Relaxed structures: BeZn4Se2Te3

Hydrostatic pressure was applied to BeZn4Se2Te3. The atoms and the lattice relaxed at each pressure.

BeZn4Se2Te3 (Cm), relaxed in r2SCAN (our DFT code):
{"group": "Cm", "cell": {"a": 21.441, "b": 4.135, "c": 5.836, "beta": 105.68}, "sites": [["Be", "2a", 0.4923, 0.5, 0.0101], ["Se", "2a", 0.3038, 0, 0.5441], ["Se", "2a", 0.4035, 0.5, 0.1424], ["Te", "2a", 0.0931, 0, 0.3365], ["Te", "2a", 0.2057, 0.5, 0.9478], ["Te", "2a", 0.4942, 0, 0.7758], ["Zn", "2a", 0.0965, 0.5, 0.6117], ["Zn", "2a", 0.2034, 0, 0.2168], ["Zn", "2a", 0.309, 0.5, 0.7857], ["Zn", "2a", 0.3986, 0, 0.3791]]}

BeZn4Se2Te3 (Cm), relaxed in PBEsol+U (VASP):
{"group": "Cm", "cell": {"a": 21.228, "b": 4.091, "c": 5.774, "beta": 105.69}, "sites": [["Be", "2a", 0.4923, 0.5, 0.0094], ["Se", "2a", 0.3039, 0, 0.545], ["Se", "2a", 0.4031, 0.5, 0.143], ["Te", "2a", 0.0933, 0, 0.3364], ["Te", "2a", 0.2058, 0.5, 0.948], ["Te", "2a", 0.4939, 0, 0.7745], ["Zn", "2a", 0.0966, 0.5, 0.612], ["Zn", "2a", 0.2037, 0, 0.218], ["Zn", "2a", 0.3092, 0.5, 0.7858], ["Zn", "2a", 0.3981, 0, 0.3779]]}

BeZn4Se2Te3 (Cm), at 1 GPa, relaxed in r2SCAN (our DFT code):
{"group": "Cm", "cell": {"a": 21.326, "b": 4.111, "c": 5.803, "beta": 105.68}, "sites": [["Be", "2a", 0.4923, 0.5, 0.0099], ["Se", "2a", 0.3039, 0, 0.544], ["Se", "2a", 0.4035, 0.5, 0.1426], ["Te", "2a", 0.093, 0, 0.3363], ["Te", "2a", 0.2058, 0.5, 0.9477], ["Te", "2a", 0.4941, 0, 0.7759], ["Zn", "2a", 0.0965, 0.5, 0.6123], ["Zn", "2a", 0.2032, 0, 0.2172], ["Zn", "2a", 0.3091, 0.5, 0.7855], ["Zn", "2a", 0.3986, 0, 0.3786]]}

BeZn4Se2Te3 (Cm), at 1 GPa, relaxed in PBEsol (our DFT code):
{"group": "Cm", "cell": {"a": 21.168, "b": 4.081, "c": 5.76, "beta": 105.69}, "sites": [["Be", "2a", 0.4924, 0.5, 0.0093], ["Se", "2a", 0.3039, 0, 0.5439], ["Se", "2a", 0.4038, 0.5, 0.143], ["Te", "2a", 0.0927, 0, 0.3356], ["Te", "2a", 0.2058, 0.5, 0.9474], ["Te", "2a", 0.494, 0, 0.777], ["Zn", "2a", 0.0963, 0.5, 0.6126], ["Zn", "2a", 0.203, 0, 0.2174], ["Zn", "2a", 0.3094, 0.5, 0.7856], ["Zn", "2a", 0.3987, 0, 0.3782]]}

BeZn4Se2Te3 (Cm), at 1 GPa, relaxed in HSE06 (our DFT code):
{"group": "Cm", "cell": {"a": 21.394, "b": 4.12, "c": 5.831, "beta": 105.7}, "sites": [["Be", "2a", 0.4925, 0.5, 0.0102], ["Se", "2a", 0.3039, 0, 0.5433], ["Se", "2a", 0.4042, 0.5, 0.1424], ["Te", "2a", 0.0923, 0, 0.3346], ["Te", "2a", 0.2056, 0.5, 0.9467], ["Te", "2a", 0.4941, 0, 0.779], ["Zn", "2a", 0.096, 0.5, 0.6118], ["Zn", "2a", 0.2029, 0, 0.2167], ["Zn", "2a", 0.3094, 0.5, 0.7858], ["Zn", "2a", 0.3991, 0, 0.3794]]}

BeZn4Se2Te3 (Cm), at 2 GPa, relaxed in r2SCAN (our DFT code):
{"group": "Cm", "cell": {"a": 21.218, "b": 4.089, "c": 5.772, "beta": 105.69}, "sites": [["Be", "2a", 0.4923, 0.5, 0.0097], ["Se", "2a", 0.3039, 0, 0.5439], ["Se", "2a", 0.4036, 0.5, 0.1427], ["Te", "2a", 0.0929, 0, 0.3361], ["Te", "2a", 0.2059, 0.5, 0.9477], ["Te", "2a", 0.494, 0, 0.776], ["Zn", "2a", 0.0965, 0.5, 0.6129], ["Zn", "2a", 0.2031, 0, 0.2176], ["Zn", "2a", 0.3093, 0.5, 0.7853], ["Zn", "2a", 0.3985, 0, 0.3781]]}

BeZn4Se2Te3 (Cm), at 2 GPa, relaxed in PBEsol (our DFT code):
{"group": "Cm", "cell": {"a": 21.062, "b": 4.059, "c": 5.73, "beta": 105.7}, "sites": [["Be", "2a", 0.4924, 0.5, 0.0091], ["Se", "2a", 0.3039, 0, 0.5438], ["Se", "2a", 0.4038, 0.5, 0.1431], ["Te", "2a", 0.0926, 0, 0.3354], ["Te", "2a", 0.206, 0.5, 0.9473], ["Te", "2a", 0.4939, 0, 0.7771], ["Zn", "2a", 0.0964, 0.5, 0.6132], ["Zn", "2a", 0.2029, 0, 0.2177], ["Zn", "2a", 0.3095, 0.5, 0.7855], ["Zn", "2a", 0.3986, 0, 0.3777]]}

BeZn4Se2Te3 (Cm), at 2 GPa, relaxed in HSE06 (our DFT code):
{"group": "Cm", "cell": {"a": 21.282, "b": 4.097, "c": 5.799, "beta": 105.71}, "sites": [["Be", "2a", 0.4925, 0.5, 0.0099], ["Se", "2a", 0.3039, 0, 0.5432], ["Se", "2a", 0.4043, 0.5, 0.1426], ["Te", "2a", 0.0922, 0, 0.3345], ["Te", "2a", 0.2057, 0.5, 0.9466], ["Te", "2a", 0.494, 0, 0.779], ["Zn", "2a", 0.0961, 0.5, 0.6125], ["Zn", "2a", 0.2028, 0, 0.2172], ["Zn", "2a", 0.3095, 0.5, 0.7857], ["Zn", "2a", 0.399, 0, 0.3789]]}

BeZn4Se2Te3 (Cm), at 3 GPa, relaxed in r2SCAN (our DFT code):
{"group": "Cm", "cell": {"a": 21.118, "b": 4.068, "c": 5.743, "beta": 105.69}, "sites": [["Be", "2a", 0.4923, 0.5, 0.0094], ["Se", "2a", 0.3039, 0, 0.5438], ["Se", "2a", 0.4036, 0.5, 0.1429], ["Te", "2a", 0.0928, 0, 0.3359], ["Te", "2a", 0.206, 0.5, 0.9476], ["Te", "2a", 0.4939, 0, 0.7761], ["Zn", "2a", 0.0965, 0.5, 0.6135], ["Zn", "2a", 0.203, 0, 0.218], ["Zn", "2a", 0.3094, 0.5, 0.7852], ["Zn", "2a", 0.3985, 0, 0.3776]]}

BeZn4Se2Te3 (Cm), at 3 GPa, relaxed in PBEsol (our DFT code):
{"group": "Cm", "cell": {"a": 20.964, "b": 4.039, "c": 5.701, "beta": 105.7}, "sites": [["Be", "2a", 0.4924, 0.5, 0.0088], ["Se", "2a", 0.3039, 0, 0.5437], ["Se", "2a", 0.4039, 0.5, 0.1433], ["Te", "2a", 0.0925, 0, 0.3353], ["Te", "2a", 0.2061, 0.5, 0.9473], ["Te", "2a", 0.4938, 0, 0.7772], ["Zn", "2a", 0.0964, 0.5, 0.6138], ["Zn", "2a", 0.2028, 0, 0.2181], ["Zn", "2a", 0.3097, 0.5, 0.7853], ["Zn", "2a", 0.3986, 0, 0.3773]]}

BeZn4Se2Te3 (Cm), at 3 GPa, relaxed in N12 (VASP):
{"group": "Cm", "cell": {"a": 20.982, "b": 4.038, "c": 5.717, "beta": 105.73}, "sites": [["Be", "2a", 0.4925, 0.5, 0.0089], ["Se", "2a", 0.3039, 0, 0.5433], ["Se", "2a", 0.4044, 0.5, 0.1429], ["Te", "2a", 0.092, 0, 0.3335], ["Te", "2a", 0.2058, 0.5, 0.9464], ["Te", "2a", 0.494, 0, 0.78], ["Zn", "2a", 0.096, 0.5, 0.6124], ["Zn", "2a", 0.2027, 0, 0.2175], ["Zn", "2a", 0.3096, 0.5, 0.7861], ["Zn", "2a", 0.3991, 0, 0.379]]}

BeZn4Se2Te3 (Cm), at 3 GPa, relaxed in PBEsol+U (VASP):
{"group": "Cm", "cell": {"a": 20.91, "b": 4.025, "c": 5.682, "beta": 105.7}, "sites": [["Be", "2a", 0.4923, 0.5, 0.0087], ["Se", "2a", 0.304, 0, 0.5448], ["Se", "2a", 0.4033, 0.5, 0.1435], ["Te", "2a", 0.093, 0, 0.3358], ["Te", "2a", 0.2063, 0.5, 0.9479], ["Te", "2a", 0.4936, 0, 0.7744], ["Zn", "2a", 0.0966, 0.5, 0.6139], ["Zn", "2a", 0.2034, 0, 0.2193], ["Zn", "2a", 0.3096, 0.5, 0.7853], ["Zn", "2a", 0.398, 0, 0.3763]]}

BeZn4Se2Te3 (Cm), at 3 GPa, relaxed in HSE06 (our DFT code):
{"group": "Cm", "cell": {"a": 21.179, "b": 4.075, "c": 5.77, "beta": 105.71}, "sites": [["Be", "2a", 0.4925, 0.5, 0.0096], ["Se", "2a", 0.3039, 0, 0.5431], ["Se", "2a", 0.4043, 0.5, 0.1427], ["Te", "2a", 0.0921, 0, 0.3343], ["Te", "2a", 0.2059, 0.5, 0.9466], ["Te", "2a", 0.4939, 0, 0.7791], ["Zn", "2a", 0.0961, 0.5, 0.613], ["Zn", "2a", 0.2027, 0, 0.2175], ["Zn", "2a", 0.3097, 0.5, 0.7856], ["Zn", "2a", 0.399, 0, 0.3784]]}
